Relaxed structures: Au3Ag7

Films of Au3Ag7 were cut with (100) or (110) faces. Each has the bulk's composition, and bare surfaces. Indices refer to the conventional cell of the ordered crystal (C2/m). On the cubic axes of the simpler crystal in which Ag and Au aren't told apart, (100) is of the type {110} and (110) is of the type {511}. The in-plane lattice was held at the bulk's, and all atoms relaxed.

The (100) surface of Au3Ag7 (C2/m), 14.4 Å film, relaxed in r2SCAN:
20
Lattice="5.8556 0 0 0 4.0932 0 0 0 25.9262" pbc="T T F"
Ag 1.577 2.047 6.496
Au 4.502 2.047 6.585
Ag 0.126 0 7.837
Ag 3.026 0 7.841
Au 1.576 2.047 9.35
Ag 4.504 2.047 9.386
Ag 0.117 0 10.779
Ag 3.044 0 10.778
Ag 1.585 2.047 12.238
Au 4.525 2.047 12.242
Ag 0.128 0 13.688
Au 3.044 0 13.685
Ag 1.596 2.047 15.147
Ag 4.525 2.047 15.148
Ag 3.065 0 16.54
Au 0.138 0 16.576
Ag 1.587 2.047 18.089
Ag 4.543 2.047 18.086
Au 3.067 0 19.341
Ag 0.137 0 19.43

The (100) surface of Au3Ag7 (C2/m), 14.4 Å film, relaxed in PBEsol:
20
Lattice="5.7813 0 0 0 4.0389 0 0 0 25.9262" pbc="T T F"
Ag 1.554 2.019 6.56
Au 4.442 2.019 6.646
Ag 0.121 0 7.897
Ag 2.987 0 7.899
Au 1.553 2.019 9.386
Ag 4.446 2.019 9.42
Ag 0.115 0 10.806
Ag 3.002 0 10.802
Ag 1.564 2.019 12.246
Au 4.462 2.019 12.25
Ag 0.128 0 13.68
Au 3.011 0 13.676
Ag 1.576 2.019 15.12
Ag 4.471 2.019 15.124
Au 0.138 0 16.54
Ag 3.027 0 16.506
Ag 1.571 2.019 18.029
Ag 4.486 2.019 18.027
Au 3.031 0 19.281
Ag 0.138 0 19.367

The (110) surface of Au3Ag7 (C2/m), 7.8 Å film, relaxed in r2SCAN:
20
Lattice="5.8557 -0.0289 0 -1.418 7.5247 0 0 0 19.9788" pbc="T T F"
Ag 1.501 0.853 6.585
Ag 4.406 0.859 6.572
Au 4.417 3.595 7.285
Ag 1.509 3.654 7.255
Ag 4.445 6.34 7.924
Au 1.541 6.38 7.973
Au 0.046 1.679 8.835
Ag 2.945 1.675 8.845
Ag 0.039 4.5 9.589
Ag 2.979 4.506 9.611
Ag 0.057 7.226 10.367
Ag 2.997 7.233 10.39
Ag 1.509 2.533 11.134
Au 4.408 2.529 11.144
Au 1.495 5.353 12.006
Ag 4.446 5.363 12.054
Au 0.037 0.613 12.693
Ag 2.945 0.554 12.724
Ag 0.048 3.349 13.406
Ag 2.953 3.354 13.394

The (110) surface of Au3Ag7 (C2/m), 7.8 Å film, relaxed in PBEsol:
20
Lattice="5.7813 -0.0227 0 -1.3925 7.4492 0 0 0 19.9788" pbc="T T F"
Ag 1.478 0.852 6.619
Ag 4.349 0.857 6.605
Ag 1.493 3.622 7.292
Au 4.368 3.568 7.327
Au 1.524 6.324 8.001
Ag 4.396 6.289 7.956
Au 0.04 1.664 8.845
Ag 2.909 1.661 8.855
Ag 0.045 4.458 9.599
Ag 2.944 4.461 9.614
Ag 0.065 7.158 10.364
Ag 2.964 7.162 10.38
Ag 1.492 2.51 11.124
Au 4.362 2.507 11.134
Au 1.485 5.296 11.978
Ag 4.394 5.308 12.023
Ag 2.909 0.548 12.686
Au 0.033 0.602 12.651
Ag 0.053 3.314 13.374
Ag 2.924 3.318 13.36
